Relaxed structures: MgLa6In

One point defect at a time was put into MgLa6In: La vacancy (site 4 of 6); La vacancy (site 5 of 6); La interstitial. The perfect cell has 24 atoms. Its lattice was held, and the atoms relaxed.

A neutral La vacancy (site 4 of 6) in MgLa6In (Cm), 24-atom cell, relaxed in PBE:
23
Lattice="6.5809 -5.6272 -0.0442 -6.5809 -5.6272 0.0442 -0.8772 5.6272 -10.9384" pbc="T T T"
La -1.345 -3.8 -10.1
La -1.293 0 -10.147
La -1.345 3.8 -10.1
La -4.749 0 -9.458
La 1.963 -1.942 -9.29
La 1.963 1.942 -9.29
In -2.744 -5.627 -7.191
In -2.827 -1.656 -7.194
In -2.827 1.656 -7.194
La 0.162 0 -6.919
La -0.054 -3.661 -6.831
La -6.634 -1.966 -6.787
La -4.052 -3.656 -4.687
La 2.529 -1.971 -4.731
La 5.487 -3.871 -4.086
La -0.783 -5.627 -4.008
La -1.094 -1.757 -4.042
Mg 0.928 0 -1.886
Mg 0.901 -7.782 -1.805
Mg 0.901 -3.472 -1.805
La 3.647 -5.627 -1.572
La -2.734 -7.474 -1.423
La -2.734 -3.78 -1.423

A neutral La vacancy (site 5 of 6) in MgLa6In (Cm), 24-atom cell, relaxed in PBE:
23
Lattice="6.5809 -5.6272 -0.0442 -6.5809 -5.6272 0.0442 -0.8772 5.6272 -10.9384" pbc="T T T"
La -1.247 -3.721 -10.091
La -1.395 0 -10.077
La -1.247 3.721 -10.091
La 1.977 -1.867 -9.45
La -4.72 0 -9.375
La 1.977 1.867 -9.45
In 3.768 -3.779 -7.269
In 3.805 0 -7.335
In -2.813 -1.848 -7.225
La 0.024 -3.731 -6.868
La 0.057 0 -6.88
La -6.557 -1.896 -6.824
La 2.42 -1.872 -4.769
La -4.161 -3.755 -4.725
La 2.564 -5.627 -4.57
La -0.99 -5.627 -4.027
La 5.497 -3.715 -3.959
La -1.084 -1.912 -3.915
Mg 0.993 -7.375 -1.823
Mg -5.599 -5.627 -1.825
Mg 0.993 -3.88 -1.823
La -2.849 -7.474 -1.461
La -2.849 -3.781 -1.461

A neutral La interstitial in MgLa6In (Cm), 24-atom cell, relaxed in PBE:
25
Lattice="6.5809 -5.6272 -0.0442 -6.5809 -5.6272 0.0442 -0.8772 5.6272 -10.9384" pbc="T T T"
La -1.187 -3.653 -10.119
La -1.162 0.231 -10.052
La -4.66 0.092 -9.502
La 1.992 2.041 -9.47
La -1.648 3.917 -9.453
La 1.804 -1.748 -9.38
In -2.654 -1.635 -7.387
In 3.746 -3.757 -7.241
In -2.846 -5.412 -7.115
La 0.065 -3.627 -6.929
La -6.498 -1.747 -6.812
La 0.152 0.208 -6.796
La 2.5 -5.599 -4.85
La -3.97 -3.306 -4.794
La 2.559 -1.838 -4.721
La 5.601 -3.514 -4.119
La -0.804 -1.863 -4.06
La -1.119 -5.486 -3.986
La -5.056 -4.79 -2.333
Mg 1.298 -4.221 -2.034
Mg 1.121 -7.21 -1.817
La 4.257 -5.629 -1.479
La -2.468 -7.493 -1.343
La -2.315 -3.476 -1.339
Mg 0.796 -1.762 -1.034
